Relaxed structures: Mg2SnZnO4

One point defect at a time was put into Mg2SnZnO4: O vacancy (next to 1 Mg, 2 Sn and 1 Zn); Zn-on-Mg antisite (site 1 of 2); Sn-on-Mg antisite (site 1 of 2). The perfect cell has 32 atoms. Its lattice was held, and the atoms relaxed.

Mg2SnZnO4 (Pm), relaxed in HSE06:
{"group": "Pm", "cell": {"a": 5.469, "b": 3.337, "c": 5.933, "beta": 93.89}, "sites": [["Mg", "1a", 0.5136, 0, 0.6367], ["Mg", "1b", 0.4691, 0.5, 0.1575], ["O", "1a", 0.3593, 0, 0.3228], ["O", "1a", 0.8799, 0, 0.6412], ["O", "1b", 0.5488, 0.5, 0.823], ["O", "1b", 0.8307, 0.5, 0.2225], ["Sn", "1b", 0.9471, 0.5, 0.8633], ["Zn", "1a", 0.9954, 0, 0.3329]]}

A neutral O vacancy (next to 1 Mg, 2 Sn and 1 Zn) in Mg2SnZnO4 (Pm), 32-atom cell, relaxed in HSE06:
31
Lattice="-5.2626 0 -5.7457 5.6695 0 -6.1125 5.466 -6.6737 -0.1834" pbc="T T T"
O 4.926 -5 -10.79
O 2.321 -3.346 -10.011
Zn 0.275 0 -9.921
Mg 3.101 -3.352 -8.182
O 5.104 -3.385 -8.219
Mg 2.933 0 -8.189
O -0.362 -3.289 -8.036
Mg -2.369 0 -7.969
O -0.352 0 -8.029
O 8.694 -5.044 -7.331
O 3.228 -1.63 -7.148
O 3.249 -5.002 -7.042
Sn 5.417 -1.608 -7.047
Sn -0.049 -5.066 -6.864
Sn 5.416 -5.009 -6.863
O -2.217 -1.672 -6.859
Sn -0.05 -1.665 -6.68
Mg 8.201 -5.021 -5.271
Mg 2.753 -5.005 -5.053
Mg 2.735 -1.653 -5.087
Mg -2.713 -1.669 -4.87
O 4.722 -1.674 -4.86
O 4.711 -5.04 -4.691
O -0.755 -1.634 -4.507
Zn 5.581 -3.328 -4.161
O 2.117 -3.327 -4.082
Zn 0.115 -3.346 -3.978
O 2.098 0 -4.045
O -3.394 0 -3.918
Zn 0.038 0 -3.635
Mg 2.898 -3.322 -2.253

A neutral O vacancy (next to 1 Mg, 2 Sn and 1 Zn) in Mg2SnZnO4 (Pm), 32-atom cell, relaxed in PBEsol:
31
Lattice="-5.2403 0 -5.752 5.6325 0 -6.1073 5.4364 -6.6734 -0.1776" pbc="T T T"
O 4.904 -4.998 -10.79
O 2.3 -3.349 -10.016
Zn 0.264 0 -9.934
Mg 3.062 -3.352 -8.176
O 5.08 -3.388 -8.229
Mg 2.867 0 -8.184
O -0.356 -3.285 -8.052
Mg -2.374 0 -7.968
O -0.344 0 -8.045
O 8.614 -5.044 -7.317
O 3.178 -1.629 -7.14
Sn 5.399 -1.596 -7.058
O 3.204 -5.001 -7.031
Sn -0.037 -5.078 -6.88
O -2.232 -1.673 -6.854
Sn 5.402 -5.007 -6.848
Sn -0.034 -1.666 -6.671
Mg 8.151 -5.022 -5.262
Mg 2.715 -1.652 -5.085
Mg 2.729 -5.004 -5.047
Mg -2.707 -1.67 -4.869
O 4.708 -1.676 -4.86
O 4.691 -5.047 -4.665
O -0.745 -1.626 -4.488
Zn 5.551 -3.329 -4.168
O 2.103 -3.325 -4.087
Zn 0.115 -3.344 -3.991
O 2.076 0 -4.045
O -3.384 0 -3.936
Zn 0.033 0 -3.603
Mg 2.866 -3.321 -2.247

A neutral O vacancy (next to 1 Mg, 2 Sn and 1 Zn) in Mg2SnZnO4 (Pm), 32-atom cell, relaxed in r2SCAN:
31
Lattice="-5.2587 0 -5.7366 5.6635 0 -6.1012 5.4611 -6.6647 -0.1823" pbc="T T T"
O 4.919 -4.993 -10.765
O 2.316 -3.342 -9.997
Zn 0.272 0 -9.907
O 5.101 -3.385 -8.215
Mg 3.094 -3.35 -8.168
Mg 2.918 0 -8.177
O -0.361 -3.28 -8.033
Mg -2.373 0 -7.955
O -0.353 0 -8.023
O 8.687 -5.038 -7.319
O 3.226 -1.627 -7.137
O 3.244 -4.995 -7.026
Sn 5.423 -1.605 -7.039
Sn -0.038 -5.06 -6.857
Sn 5.423 -5.003 -6.845
O -2.217 -1.67 -6.844
Sn -0.038 -1.661 -6.663
Mg 8.189 -5.016 -5.265
Mg 2.728 -1.649 -5.082
Mg 2.747 -4.998 -5.046
Mg -2.714 -1.667 -4.864
O 4.717 -1.672 -4.846
O 4.706 -5.039 -4.67
O -0.755 -1.626 -4.487
Zn 5.577 -3.324 -4.16
O 2.114 -3.322 -4.079
Zn 0.116 -3.341 -3.978
O 2.09 0 -4.039
O -3.396 0 -3.92
Zn 0.03 0 -3.592
Mg 2.891 -3.315 -2.249

A neutral O vacancy (next to 1 Mg, 2 Sn and 1 Zn) in Mg2SnZnO4 (Pm), 32-atom cell, relaxed in r2SCAN+rVV10:
31
Lattice="-5.2377 0 -5.7192 5.6412 0 -6.0829 5.4395 -6.6428 -0.1819" pbc="T T T"
O 4.894 -4.977 -10.732
O 2.307 -3.331 -9.969
Zn 0.268 0 -9.878
O 5.088 -3.376 -8.188
Mg 2.897 0 -8.155
Mg 3.081 -3.339 -8.146
O -0.351 -3.267 -8.007
O -0.338 0 -7.993
Mg -2.36 0 -7.933
O 8.655 -5.022 -7.3
O 3.215 -1.621 -7.118
O 3.235 -4.979 -7.006
Sn 5.41 -1.598 -7.017
Sn -0.029 -5.045 -6.835
Sn 5.411 -4.986 -6.816
O -2.205 -1.664 -6.824
Sn -0.029 -1.657 -6.634
Mg 8.148 -5 -5.255
Mg 2.709 -1.643 -5.073
Mg 2.73 -4.981 -5.036
Mg -2.71 -1.661 -4.854
O 4.692 -1.666 -4.831
O 4.684 -5.026 -4.651
O -0.756 -1.617 -4.469
O 2.105 -3.312 -4.068
Zn 5.553 -3.312 -4.15
Zn 0.114 -3.331 -3.968
O 2.077 0 -4.027
O -3.386 0 -3.913
Zn 0.03 0 -3.571
Mg 2.879 -3.304 -2.245

A neutral Zn-on-Mg antisite (site 1 of 2) in Mg2SnZnO4 (Pm), 32-atom cell, relaxed in HSE06:
32
Lattice="-5.2626 0 -5.7457 5.6695 0 -6.1125 5.466 -6.6737 -0.1834" pbc="T T T"
O 4.902 -5.005 -10.688
O 2.306 -3.333 -10.013
Zn 0.304 0 -9.88
Mg 8.565 -6.661 -8.363
Mg 3.077 -3.328 -8.174
O 5.079 -3.335 -8.214
O -0.364 -3.343 -8.034
Mg -2.39 -0.008 -7.991
O -0.387 -0.002 -8.031
O 8.716 -5.005 -7.258
O 3.236 -5.005 -7.084
O 3.241 -1.657 -7.084
Sn 5.406 -5.005 -6.914
O -2.225 -1.68 -6.901
Sn 5.408 -1.668 -6.913
Sn -0.038 -5.005 -6.715
Sn -0.058 -1.669 -6.73
Mg 8.202 -5.005 -5.266
Zn 2.714 -5.005 -5.077
Mg 2.734 -1.673 -5.09
Mg -2.732 -1.664 -4.906
O 4.705 -5.005 -4.776
O 4.696 -1.67 -4.762
O -0.771 -1.667 -4.578
O 2.092 -3.329 -4.074
Zn 5.579 -3.333 -4.14
O 2.103 -0.003 -4.084
Zn 0.1 -3.337 -3.951
Zn 0.113 -0.004 -3.957
O -3.374 -0.008 -3.89
O 4.898 -6.668 -2.288
Mg 2.896 -3.35 -2.251

A neutral Zn-on-Mg antisite (site 1 of 2) in Mg2SnZnO4 (Pm), 32-atom cell, relaxed in PBEsol:
32
Lattice="-5.2403 0 -5.752 5.6325 0 -6.1073 5.4364 -6.6734 -0.1776" pbc="T T T"
O 4.868 -5.005 -10.67
Zn 5.732 -6.671 -10.064
O 2.281 -3.332 -10.02
Mg 8.508 -6.655 -8.36
O 5.047 -6.669 -8.221
Mg 3.031 -3.328 -8.168
O 5.047 -3.341 -8.221
O -0.348 -3.344 -8.043
Mg -2.405 -0.009 -7.99
O 8.645 -5.005 -7.246
O 3.183 -5.005 -7.067
O 3.196 -1.653 -7.08
Sn 5.389 -5.005 -6.899
O -2.24 -1.683 -6.903
Sn 5.393 -1.671 -6.902
Sn -0.013 -5.005 -6.7
Sn -0.044 -1.665 -6.724
Mg 8.145 -5.005 -5.26
Zn 2.683 -5.005 -5.079
Mg 2.708 -1.675 -5.09
Mg -2.729 -1.661 -4.912
O 4.666 -5.005 -4.757
O 4.67 -1.669 -4.741
O -0.767 -1.667 -4.563
O 2.076 -3.337 -4.085
Zn 5.548 -3.335 -4.144
O 2.085 -0.004 -4.091
Zn 0.099 -3.339 -3.956
Zn 0.111 -0.002 -3.967
O -3.36 0 -3.907
O 4.892 -6.666 -2.291
Mg 2.876 -3.355 -2.253

A neutral Zn-on-Mg antisite (site 1 of 2) in Mg2SnZnO4 (Pm), 32-atom cell, relaxed in r2SCAN:
32
Lattice="-5.2587 0 -5.7366 5.6635 0 -6.1012 5.4611 -6.6647 -0.1823" pbc="T T T"
O 4.895 -4.999 -10.66
Zn 5.766 -6.664 -10.047
O 2.301 -3.329 -9.999
Mg 8.556 -6.649 -8.349
Mg 3.064 -3.323 -8.157
O 5.07 -3.333 -8.208
O -0.36 -3.339 -8.027
Mg -2.397 -0.009 -7.975
O -0.391 0.001 -8.025
O 8.708 -4.999 -7.242
O 3.227 -4.999 -7.065
O 3.236 -1.653 -7.07
Sn 5.411 -4.999 -6.898
O -2.225 -1.679 -6.888
Sn 5.414 -1.667 -6.898
Sn -0.023 -4.999 -6.697
Sn -0.047 -1.665 -6.716
Mg 8.191 -4.999 -5.258
Zn 2.704 -4.999 -5.074
Mg 2.728 -1.672 -5.083
Mg -2.733 -1.66 -4.901
O 4.691 -4.999 -4.757
O 4.689 -1.668 -4.741
O -0.772 -1.664 -4.559
O 2.088 -3.328 -4.071
Zn 5.575 -3.33 -4.136
O 2.098 -0.004 -4.08
Zn 0.114 -0.002 -3.954
Zn 0.103 -3.333 -3.946
O -3.373 -0.005 -3.888
O 4.898 -6.658 -2.29
Mg 2.892 -3.348 -2.248

A neutral Zn-on-Mg antisite (site 1 of 2) in Mg2SnZnO4 (Pm), 32-atom cell, relaxed in r2SCAN+rVV10:
32
Lattice="-5.2377 0 -5.7192 5.6412 0 -6.0829 5.4395 -6.6428 -0.1819" pbc="T T T"
O 4.87 -4.982 -10.623
O 2.29 -3.318 -9.972
Zn 0.303 0 -9.834
Mg 8.525 -6.627 -8.329
O 5.058 -3.321 -8.178
Mg 3.051 -3.312 -8.137
O -0.347 -3.33 -7.997
Mg -2.388 -0.01 -7.955
O -0.381 0 -7.996
O 8.677 -4.982 -7.222
O 3.226 -1.647 -7.052
O 3.215 -4.982 -7.049
Sn 5.397 -4.982 -6.87
O -2.214 -1.675 -6.87
Sn 5.4 -1.661 -6.869
Sn -0.013 -4.982 -6.667
Sn -0.039 -1.66 -6.687
Mg 8.15 -4.982 -5.249
Zn 2.679 -4.982 -5.07
Mg 2.708 -1.667 -5.075
Mg -2.732 -1.655 -4.893
O 4.662 -4.982 -4.74
O 4.662 -1.663 -4.723
O -0.777 -1.658 -4.541
O 2.079 -3.316 -4.06
Zn 5.551 -3.321 -4.125
O 2.089 -0.004 -4.071
Zn 0.102 -3.321 -3.933
O -3.36 -0.005 -3.878
Zn 0.112 -0.001 -3.943
O 4.891 -6.634 -2.278
Mg 2.884 -3.338 -2.246

A neutral Sn-on-Mg antisite (site 1 of 2) in Mg2SnZnO4 (Pm), 32-atom cell, relaxed in HSE06:
32
Lattice="-5.2626 0 -5.7457 5.6695 0 -6.1125 5.466 -6.6737 -0.1834" pbc="T T T"
O 4.965 -5.005 -10.707
O 2.317 -3.385 -10.026
Zn 0.309 -0.032 -9.888
O 2.249 -0.301 -9.824
Mg 3.093 -3.3 -8.206
O 5.084 -3.288 -8.234
O -0.45 -3.312 -8.088
Mg 3.03 -0.051 -8.073
O -0.382 -0.049 -8.051
Mg -2.373 -0.037 -8.022
O 3.324 -5.005 -7.23
O 8.684 -5.005 -7.239
Sn 5.472 -5.005 -7.032
O 3.243 -1.7 -7.022
Sn 5.418 -1.648 -6.923
Sn -0.084 -5.005 -6.821
O -2.223 -1.636 -6.839
Sn -0.048 -1.689 -6.74
Mg 8.255 -5.005 -5.241
Sn 2.634 -5.005 -5.075
Mg 2.754 -1.604 -5.056
O 4.772 -5.005 -4.852
Mg -2.712 -1.733 -4.873
O 4.714 -1.68 -4.796
O -0.752 -1.657 -4.612
O 7.58 -6.625 -4.28
Zn 5.602 -3.309 -4.142
Zn 0.106 -3.305 -3.959
Zn 0.136 -0.028 -3.959
O 2.045 -3.036 -3.895
O -0.653 -0.025 -2.159
Mg 2.827 -3.286 -2.144

A neutral Sn-on-Mg antisite (site 1 of 2) in Mg2SnZnO4 (Pm), 32-atom cell, relaxed in PBEsol:
32
Lattice="-5.2403 0 -5.752 5.6325 0 -6.1073 5.4364 -6.6734 -0.1776" pbc="T T T"
O 4.919 -5.005 -10.684
O 2.291 -3.378 -10.031
Zn 0.295 -0.024 -9.895
O 2.228 -0.284 -9.837
Mg 3.059 -3.296 -8.204
O 5.065 -3.286 -8.235
O -0.441 -3.317 -8.099
O -0.371 -0.051 -8.057
Mg 2.997 -0.043 -8.071
Mg -2.377 -0.041 -8.026
O 3.281 -5.005 -7.232
O 8.604 -5.005 -7.223
Sn 5.453 -5.005 -7.01
O 3.201 -1.696 -7.021
Sn 5.409 -1.642 -6.911
Sn -0.069 -5.005 -6.806
O -2.236 -1.64 -6.843
Sn -0.027 -1.695 -6.734
Mg 8.188 -5.005 -5.233
Sn 2.593 -5.005 -5.068
Mg 2.729 -1.607 -5.061
Mg -2.707 -1.73 -4.883
O 4.75 -5.005 -4.835
O 4.688 -1.677 -4.777
O -0.748 -1.66 -4.599
O 7.531 -6.632 -4.279
Zn 5.568 -3.309 -4.145
Zn 0.099 -3.313 -3.965
Zn 0.131 -0.027 -3.968
O 2.032 -3.053 -3.907
O -0.637 -0.019 -2.17
Mg 2.801 -3.294 -2.141

A neutral Sn-on-Mg antisite (site 1 of 2) in Mg2SnZnO4 (Pm), 32-atom cell, relaxed in r2SCAN:
32
Lattice="-5.2587 0 -5.7366 5.6635 0 -6.1012 5.4611 -6.6647 -0.1823" pbc="T T T"
O 4.958 -4.999 -10.685
O 2.314 -3.384 -10.009
Zn 0.308 -0.029 -9.875
O 2.238 -0.313 -9.806
Mg 3.077 -3.295 -8.185
O 5.07 -3.285 -8.23
Mg 3.022 -0.047 -8.058
Mg -2.384 -0.037 -8.002
O -0.391 -0.047 -8.048
O 3.316 -4.999 -7.204
O 8.677 -4.999 -7.222
Sn 5.478 -4.999 -7.019
O 3.237 -1.695 -7.008
Sn 5.422 -1.646 -6.912
Sn -0.069 -4.999 -6.808
O -2.224 -1.637 -6.825
Sn -0.039 -1.686 -6.729
Mg 8.245 -4.999 -5.234
Sn 2.633 -4.999 -5.056
Mg 2.751 -1.598 -5.049
Mg -2.71 -1.735 -4.867
O 4.782 -4.999 -4.842
O 4.709 -1.678 -4.778
O -0.752 -1.654 -4.596
O 7.572 -6.613 -4.273
Zn 5.602 -3.303 -4.138
Zn 0.105 -3.304 -3.956
Zn 0.141 -0.03 -3.956
O 2.036 -3.019 -3.887
O 4.807 -3.31 -2.348
O -0.654 -0.022 -2.166
Mg 2.819 -3.285 -2.139

A neutral Sn-on-Mg antisite (site 1 of 2) in Mg2SnZnO4 (Pm), 32-atom cell, relaxed in r2SCAN+rVV10:
32
Lattice="-5.2377 0 -5.7192 5.6412 0 -6.0829 5.4395 -6.6428 -0.1819" pbc="T T T"
O 4.936 -4.982 -10.669
O 2.306 -3.377 -9.98
Zn 0.306 -0.024 -9.85
O 2.229 -0.321 -9.776
Mg 3.057 -3.29 -8.158
O 5.05 -3.286 -8.208
O -0.444 -3.289 -8.055
Mg 3.008 -0.052 -8.033
Mg -2.382 -0.031 -7.976
O -0.389 -0.036 -8.027
O 3.301 -4.982 -7.165
O 8.645 -4.982 -7.211
Sn 5.463 -4.982 -6.989
O 3.227 -1.696 -6.987
Sn 5.41 -1.652 -6.888
Sn -0.058 -4.982 -6.792
O -2.213 -1.625 -6.805
Sn -0.03 -1.67 -6.706
Mg 8.204 -4.982 -5.231
Sn 2.617 -4.982 -5.029
Mg 2.736 -1.588 -5.039
Mg -2.704 -1.733 -4.857
O 4.758 -4.982 -4.815
O 4.689 -1.67 -4.764
O -0.751 -1.651 -4.583
O 7.544 -6.587 -4.261
Zn 5.581 -3.29 -4.125
Zn 0.105 -3.298 -3.949
O 2.027 -3 -3.875
Zn 0.141 -0.032 -3.943
O -0.646 -0.033 -2.154
Mg 2.807 -3.27 -2.132
